Relaxed structures: Ga6P5As

In Ga6P5As, every Ga atom was replaced by Al or In. Each began in the structure of Ga6P5As, and the atoms and the lattice relaxed within its symmetry.

Ga6P5As (P-4m2), relaxed in r2SCAN (our DFT code):
{"group": "P-4m2", "cell": {"a": 3.88, "c": 16.455}, "sites": [["As", "1b", 0.5, 0.5, 0], ["Ga", "2g", 0, 0.5, 0.253], ["Ga", "2g", 0, 0.5, 0.5823], ["Ga", "2g", 0, 0.5, 0.9118], ["P", "1d", 0, 0, 0.5], ["P", "2e", 0, 0, 0.1705], ["P", "2f", 0.5, 0.5, 0.3353]]}

Ga6P5As (P-4m2), relaxed in SCAN+rVV10 (VASP):
{"group": "P-4m2", "cell": {"a": 3.879, "c": 16.372}, "sites": [["As", "1b", 0.5, 0.5, 0], ["Ga", "2g", 0, 0.5, 0.2537], ["Ga", "2g", 0, 0.5, 0.582], ["Ga", "2g", 0, 0.5, 0.912], ["P", "1d", 0, 0, 0.5], ["P", "2e", 0, 0, 0.1709], ["P", "2f", 0.5, 0.5, 0.3358]]}

Al6P5As (P-4m2), relaxed in r2SCAN (our DFT code):
{"group": "P-4m2", "cell": {"a": 3.898, "c": 16.528}, "sites": [["Al", "2g", 0, 0.5, 0.2529], ["Al", "2g", 0, 0.5, 0.5824], ["Al", "2g", 0, 0.5, 0.912], ["As", "1b", 0.5, 0.5, 0], ["P", "1d", 0, 0, 0.5], ["P", "2e", 0, 0, 0.1705], ["P", "2f", 0.5, 0.5, 0.3353]]}

Al6P5As (P-4m2), relaxed in SCAN+rVV10 (VASP):
{"group": "P-4m2", "cell": {"a": 3.887, "c": 16.463}, "sites": [["Al", "2g", 0, 0.5, 0.2531], ["Al", "2g", 0, 0.5, 0.5823], ["Al", "2g", 0, 0.5, 0.9117], ["As", "1b", 0.5, 0.5, 0], ["P", "1d", 0, 0, 0.5], ["P", "2e", 0, 0, 0.1708], ["P", "2f", 0.5, 0.5, 0.3353]]}

In6P5As (P-4m2), relaxed in r2SCAN (our DFT code):
{"group": "P-4m2", "cell": {"a": 4.202, "c": 17.801}, "sites": [["As", "1b", 0.5, 0.5, 0], ["In", "2g", 0, 0.5, 0.2529], ["In", "2g", 0, 0.5, 0.5824], ["In", "2g", 0, 0.5, 0.9121], ["P", "1d", 0, 0, 0.5], ["P", "2e", 0, 0, 0.1704], ["P", "2f", 0.5, 0.5, 0.3353]]}

In6P5As (P-4m2), relaxed in SCAN+rVV10 (VASP):
{"group": "P-4m2", "cell": {"a": 4.191, "c": 17.635}, "sites": [["As", "1b", 0.5, 0.5, 0], ["In", "2g", 0, 0.5, 0.2534], ["In", "2g", 0, 0.5, 0.5823], ["In", "2g", 0, 0.5, 0.9118], ["P", "1d", 0, 0, 0.5], ["P", "2e", 0, 0, 0.171], ["P", "2f", 0.5, 0.5, 0.3354]]}

Al6P5As (P-4m2), held on the lattice of Ga6P5As, relaxed in r2SCAN (our DFT code):
{"group": "P-4m2", "cell": {"a": 3.88, "c": 16.455}, "sites": [["Al", "2g", 0, 0.5, 0.2529], ["Al", "2g", 0, 0.5, 0.5824], ["Al", "2g", 0, 0.5, 0.912], ["As", "1b", 0.5, 0.5, 0], ["P", "1d", 0, 0, 0.5], ["P", "2e", 0, 0, 0.1705], ["P", "2f", 0.5, 0.5, 0.3353]]}

Al6P5As (P-4m2), held on the lattice of Ga6P5As, relaxed in SCAN+rVV10 (VASP):
{"group": "P-4m2", "cell": {"a": 3.88, "c": 16.371}, "sites": [["Al", "2g", 0, 0.5, 0.2531], ["Al", "2g", 0, 0.5, 0.5824], ["Al", "2g", 0, 0.5, 0.9117], ["As", "1b", 0.5, 0.5, 0], ["P", "1d", 0, 0, 0.5], ["P", "2e", 0, 0, 0.1708], ["P", "2f", 0.5, 0.5, 0.3352]]}
